Computed properties of Sn4Zn2SeTe5 (P3m1)

This crystal was modelled from Sn4Ge2SeTe5 (P3m1; itself made from Sn2GeTe3 by substitution) by replacing Ge by Zn.

The geometry is from PBEsol (our DFT code, 420 eV cutoff) under symmetry constraints. Single-point runs followed with TASK (VASP). Values from the machine-learned potential PET-OMat-S follow a separate relaxation.

Computing times, on virtual CPUs of a shared Intel Xeon server
Method | k-points | One run
PBEsol (our DFT code) | 8×8×2 | 1.8 min on 1 CPU
TASK (VASP) | 8×8×2 | not given
HSE06 (VASP) | 5×5×1 | not given
PET-OMat-S | n/a | under 1 s on 1 CPU
One run is the wall time to compute the 12-atom cell from scratch, at fixed geometry with those k-points, plus any analysis of its bands, orbitals and charges, which differs between methods.

A machine-learned potential finds that this structure, once disturbed, distorts and gains at least 71 meV per atom. TASK is a meta-GGA for band gaps, whose exchange depends strongly on the kinetic energy density, with LDA correlation. The density of states is a broadened average over interpolated bands, and can be 20% or more from the value at the Fermi level itself.

The crystal is trigonal (P3m1). Its primitive cell in extended XYZ format, in Å:
12
Lattice="4.2638 0 0 -2.1319 3.6926 0 0 0 20.8529" pbc="T T T"
Zn 0 0 5.162
Zn 0 0 15.766
Se 0 2.462 3.659
Sn 0 2.462 8.489
Sn 2.132 1.231 2.081
Sn 0 2.462 19.134
Sn 2.132 1.231 12.267
Te 2.132 1.231 6.487
Te 0 0 0.103
Te 0 2.462 14.111
Te 2.132 1.231 17.124
Te 0 0 10.309

Method | Formation energy (eV/atom) | Volume per atom (Å³) | Density of states within 0.4 eV of E_F (states/eV per atom) | Highest phonon at Γ (cm⁻¹)
PBEsol | −0.248 | 27.36 | 0.27 | 140
PET-OMat-S | −0.278 | 30.57 | n/a | 152
TASK | n/a | n/a | 0.14 | n/a

It has no band gap in PBEsol.

At 0 K, PBEsol finds it unstable, with imaginary vibration at the zone centre (down to 29i cm⁻¹).